Relaxed structures: Ni3Cu3Sn2

In Ni3Cu3Sn2, every Ni atom was replaced by Co, Pd or Ag. Each began in the structure of Ni3Cu3Sn2, and the atoms and the lattice relaxed within its symmetry.

Pd3Cu3Sn2 (R-3m), held on the lattice of Ni3Cu3Sn2, relaxed in PBE:
{"group": "R-3m", "cell": {"a": 4.249, "c": 21.092}, "sites": [["Cu", "3b", 0, 0, 0.5], ["Cu", "6c", 0, 0, 0.3799], ["Pd", "3a", 0, 0, 0], ["Pd", "6c", 0, 0, 0.1288], ["Sn", "6c", 0, 0, 0.2552]]}
